Relaxed structures: MgTe

In MgTe, one Te atom in 16 was replaced by Si or Ge. All runs used one cell of 32 atoms, in which the atoms and the lattice relaxed.

Si substituting for Te in MgTe (F-43m), 1 in 16, spin-polarized, relaxed in r2SCAN:
{"group": "I-43m", "cell": {"a": 12.906}, "sites": [["Mg", "8c", 0.1216, 0.1216, 0.1216], ["Mg", "24g", 0.1251, 0.3746, 0.3746], ["Si", "2a", 0, 0, 0], ["Te", "6b", 0, 0, 0.5], ["Te", "24g", 0, 0.2491, 0.7509]]}

Si substituting for Te in MgTe (F-43m), 1 in 16, spin-polarized, relaxed in PBEsol:
{"group": "I-43m", "cell": {"a": 12.85}, "sites": [["Mg", "8c", 0.121, 0.121, 0.121], ["Mg", "24g", 0.1252, 0.3746, 0.3746], ["Si", "2a", 0, 0, 0], ["Te", "6b", 0, 0, 0.5], ["Te", "24g", 0.0001, 0.249, 0.249]]}

Si substituting for Te in MgTe (F-43m), 1 in 16, spin-polarized, relaxed in r2SCAN+D3(BJ):
{"group": "I-43m", "cell": {"a": 12.83}, "sites": [["Mg", "8c", 0.1217, 0.1217, 0.1217], ["Mg", "24g", 0.1251, 0.3746, 0.3746], ["Si", "2a", 0, 0, 0], ["Te", "6b", 0, 0, 0.5], ["Te", "24g", 0, 0.2492, 0.7508]]}

Ge substituting for Te in MgTe (F-43m), 1 in 16, spin-polarized, relaxed in r2SCAN:
{"group": "I-43m", "cell": {"a": 12.91}, "sites": [["Ge", "2a", 0, 0, 0], ["Mg", "8c", 0.1221, 0.1221, 0.1221], ["Mg", "24g", 0.1251, 0.3747, 0.3747], ["Te", "6b", 0, 0, 0.5], ["Te", "24g", 0.0001, 0.2493, 0.7507]]}

Ge substituting for Te in MgTe (F-43m), 1 in 16, spin-polarized, relaxed in PBEsol:
{"group": "I-43m", "cell": {"a": 12.856}, "sites": [["Ge", "2a", 0, 0, 0], ["Mg", "8c", 0.1217, 0.1217, 0.1217], ["Mg", "24g", 0.1252, 0.3747, 0.3747], ["Te", "6b", 0, 0, 0.5], ["Te", "24g", 0, 0.2492, 0.2492]]}

Ge substituting for Te in MgTe (F-43m), 1 in 16, spin-polarized, relaxed in r2SCAN+D3(BJ):
{"group": "I-43m", "cell": {"a": 12.832}, "sites": [["Ge", "2a", 0, 0, 0], ["Mg", "8c", 0.1219, 0.1219, 0.1219], ["Mg", "24g", 0.1251, 0.3747, 0.3747], ["Te", "6b", 0, 0, 0.5], ["Te", "24g", 0, 0.2492, 0.7508]]}
